Relaxed structures: In3GaTeSeS2

In In3GaTeSeS2, a fraction x of the In atoms was replaced by Al. Every composition used one cell of 8 atoms with 3 of these sites, and the atoms and the lattice relaxed.

In3GaTeSeS2 (Pm), relaxed in PBEsol (VASP):
{"group": "Pm", "cell": {"a": 4.585, "b": 4.057, "c": 10.76, "beta": 90.26}, "sites": [["Ga", "1a", 0.0848, 0, 0.8765], ["In", "1a", 0.8746, 0, 0.1097], ["In", "1b", 0.4, 0.5, 0.3771], ["In", "1b", 0.6448, 0.5, 0.6131], ["S", "1a", 0.9772, 0, 0.6623], ["S", "1b", 0.5326, 0.5, 0.1515], ["Se", "1a", 0.024, 0, 0.3497], ["Te", "1b", 0.4619, 0.5, 0.8602]]}

In3GaTeSeS2 (Pm), relaxed in LDA (GPAW):
{"group": "Pm", "cell": {"a": 4.472, "b": 4.015, "c": 10.66, "beta": 90.21}, "sites": [["Ga", "1a", 0.0842, 0, 0.8778], ["In", "1a", 0.8774, 0, 0.1106], ["In", "1b", 0.4009, 0.5, 0.3775], ["In", "1b", 0.6431, 0.5, 0.6126], ["S", "1a", 0.9821, 0, 0.6601], ["S", "1b", 0.5262, 0.5, 0.1504], ["Se", "1a", 0.0182, 0, 0.3509], ["Te", "1b", 0.4679, 0.5, 0.8602]]}

In3GaTeSeS2 (Pm), relaxed in r2SCAN (VASP) (doubtful: it relaxed to a cell whose proportions differ from the given one's by over 8%):
{"group": "Pm", "cell": {"a": 5.184, "b": 4.061, "c": 10.636, "beta": 90.16}, "sites": [["Ga", "1a", 0.076, 0, 0.8744], ["In", "1a", 0.881, 0, 0.1089], ["In", "1b", 0.406, 0.5, 0.376], ["In", "1b", 0.6321, 0.5, 0.6155], ["S", "1a", 0.9188, 0, 0.6683], ["S", "1b", 0.599, 0.5, 0.1609], ["Se", "1a", 0.0838, 0, 0.3409], ["Te", "1b", 0.4032, 0.5, 0.8552]]}

In3GaTeSeS2 (Pm), relaxed in AM05 (SIESTA):
{"group": "Pm", "cell": {"a": 4.679, "b": 4.093, "c": 10.844, "beta": 90.24}, "sites": [["Ga", "1a", 0.0844, 0, 0.8766], ["In", "1a", 0.876, 0, 0.1094], ["In", "1b", 0.4015, 0.5, 0.3773], ["In", "1b", 0.6417, 0.5, 0.6135], ["S", "1a", 0.9703, 0, 0.6626], ["S", "1b", 0.5402, 0.5, 0.1523], ["Se", "1a", 0.032, 0, 0.3488], ["Te", "1b", 0.454, 0.5, 0.8595]]}

AlIn2GaTeSeS2 (Pm), relaxed in LDA (GPAW):
{"group": "Pm", "cell": {"a": 4.513, "b": 3.926, "c": 10.461, "beta": 90.67}, "sites": [["Al", "1b", 0.6673, 0.5, 0.6172], ["Ga", "1a", 0.0788, 0, 0.8767], ["In", "1a", 0.8737, 0, 0.1115], ["In", "1b", 0.4208, 0.5, 0.3868], ["S", "1a", 0.9456, 0, 0.6549], ["S", "1b", 0.5232, 0.5, 0.1513], ["Se", "1a", 0.0296, 0, 0.3524], ["Te", "1b", 0.4611, 0.5, 0.8491]]}

AlIn2GaTeSeS2 (Pm), relaxed in AM05 (SIESTA):
{"group": "Pm", "cell": {"a": 4.726, "b": 3.99, "c": 10.615, "beta": 90.91}, "sites": [["Al", "1b", 0.6617, 0.5, 0.6191], ["Ga", "1a", 0.078, 0, 0.8752], ["In", "1a", 0.875, 0, 0.1109], ["In", "1b", 0.4238, 0.5, 0.3871], ["S", "1a", 0.9297, 0, 0.6571], ["S", "1b", 0.5383, 0.5, 0.1526], ["Se", "1a", 0.0459, 0, 0.3509], ["Te", "1b", 0.4476, 0.5, 0.8472]]}

Al2InGaTeSeS2 (Pm), relaxed in r2SCAN (VASP):
{"group": "Pm", "cell": {"a": 5.942, "b": 3.863, "c": 9.621, "beta": 90.17}, "sites": [["Al", "1a", 0.9022, 0, 0.1237], ["Al", "1b", 0.6101, 0.5, 0.634], ["Ga", "1a", 0.038, 0, 0.8764], ["In", "1b", 0.4411, 0.5, 0.3753], ["S", "1a", 0.8226, 0, 0.6657], ["S", "1b", 0.6976, 0.5, 0.159], ["Se", "1a", 0.1562, 0, 0.3194], ["Te", "1b", 0.3322, 0.5, 0.8464]]}

Al2InGaTeSeS2 (Pm), relaxed in AM05 (SIESTA):
{"group": "Pm", "cell": {"a": 5.909, "b": 3.875, "c": 9.702, "beta": 90.24}, "sites": [["Al", "1a", 0.9065, 0, 0.1228], ["Al", "1b", 0.6064, 0.5, 0.6328], ["Ga", "1a", 0.0387, 0, 0.8753], ["In", "1b", 0.442, 0.5, 0.3741], ["S", "1a", 0.8271, 0, 0.6633], ["S", "1b", 0.693, 0.5, 0.156], ["Se", "1a", 0.1477, 0, 0.3262], ["Te", "1b", 0.3387, 0.5, 0.8496]]}

Al3GaTeSeS2 (Pm), relaxed in LDA (GPAW):
{"group": "Pm", "cell": {"a": 5.662, "b": 3.764, "c": 9.379, "beta": 90.55}, "sites": [["Al", "1a", 0.8981, 0, 0.1256], ["Al", "1b", 0.4307, 0.5, 0.3667], ["Al", "1b", 0.5992, 0.5, 0.6205], ["Ga", "1a", 0.0358, 0, 0.8744], ["S", "1a", 0.8321, 0, 0.6555], ["S", "1b", 0.6838, 0.5, 0.1768], ["Se", "1a", 0.1722, 0, 0.3259], ["Te", "1b", 0.3482, 0.5, 0.8546]]}

Al3GaTeSeS2 (Pm), relaxed in r2SCAN (VASP):
{"group": "Pm", "cell": {"a": 5.907, "b": 3.815, "c": 9.307, "beta": 90.81}, "sites": [["Al", "1a", 0.9019, 0, 0.1283], ["Al", "1b", 0.4355, 0.5, 0.3635], ["Al", "1b", 0.5929, 0.5, 0.6225], ["Ga", "1a", 0.0304, 0, 0.8736], ["S", "1a", 0.814, 0, 0.6588], ["S", "1b", 0.7021, 0.5, 0.183], ["Se", "1a", 0.1926, 0, 0.3178], ["Te", "1b", 0.3306, 0.5, 0.8525]]}

Al3GaTeSeS2 (Pm), relaxed in AM05 (SIESTA):
{"group": "Pm", "cell": {"a": 5.875, "b": 3.821, "c": 9.418, "beta": 90.73}, "sites": [["Al", "1a", 0.9049, 0, 0.1264], ["Al", "1b", 0.4366, 0.5, 0.3647], ["Al", "1b", 0.5902, 0.5, 0.6229], ["Ga", "1a", 0.0315, 0, 0.8724], ["S", "1a", 0.8191, 0, 0.6569], ["S", "1b", 0.6955, 0.5, 0.1784], ["Se", "1a", 0.1849, 0, 0.323], ["Te", "1b", 0.3374, 0.5, 0.8552]]}
